Relaxed structures: NaLiTa2O6

A uniaxial stress strained NaLiTa2O6 along [0001]. Positive strain is tensile. Indices refer to the conventional cell of the ordered crystal (R3). The atoms and the rest of the lattice relaxed, so that the only stress is the imposed one.

NaLiTa2O6 (R3), -1.5% uniaxial strain along [0001], relaxed in PBE (VASP):
{"group": "R3", "cell": {"a": 5.419, "c": 13.685}, "sites": [["Li", "3a", 0, 0, 0.7172], ["Na", "3a", 0, 0, 0.2433], ["O", "9b", 0.003, 0.6028, 0.7636], ["O", "9b", 0.0094, 0.4283, 0.2661], ["Ta", "3a", 0, 0, 0.005], ["Ta", "3a", 0, 0, 0.5019]]}

NaLiTa2O6 (R3), -0.75% uniaxial strain along [0001], relaxed in PBE (VASP):
{"group": "R3", "cell": {"a": 5.408, "c": 13.79}, "sites": [["Li", "3a", 0, 0, 0.284], ["Na", "3a", 0, 0, 0.7577], ["O", "9b", 0.0669, 0.7305, 0.5694], ["O", "9b", 0.0956, 0.3429, 0.0669], ["Ta", "3a", 0, 0, 0.4982], ["Ta", "3a", 0, 0, 0.9949]]}

NaLiTa2O6 (R3), +0.75% uniaxial strain along [0001], relaxed in PBE (VASP):
{"group": "R3", "cell": {"a": 5.388, "c": 13.998}, "sites": [["Li", "3a", 0, 0, 0.7136], ["Na", "3a", 0, 0, 0.2401], ["O", "9b", 0.0032, 0.6027, 0.7647], ["O", "9b", 0.0097, 0.43, 0.2672], ["Ta", "3a", 0, 0, 0.0052], ["Ta", "3a", 0, 0, 0.5017]]}

NaLiTa2O6 (R3), +1.5% uniaxial strain along [0001], relaxed in PBE (VASP):
{"group": "R3", "cell": {"a": 5.378, "c": 14.102}, "sites": [["Li", "3a", 0, 0, 0.2875], ["Na", "3a", 0, 0, 0.7609], ["O", "9b", 0.0673, 0.7308, 0.5683], ["O", "9b", 0.0971, 0.3431, 0.0657], ["Ta", "3a", 0, 0, 0.4983], ["Ta", "3a", 0, 0, 0.9948]]}

NaLiTa2O6 (R3), +1.5% uniaxial strain along [0001], other dimensions held, relaxed in PBE (VASP):
{"group": "R3", "cell": {"a": 5.398, "c": 14.102}, "sites": [["Li", "3a", 0, 0, 0.2883], ["Na", "3a", 0, 0, 0.7605], ["O", "9b", 0.0704, 0.734, 0.5682], ["O", "9b", 0.0986, 0.343, 0.0656], ["Ta", "3a", 0, 0, 0.4984], ["Ta", "3a", 0, 0, 0.9949]]}
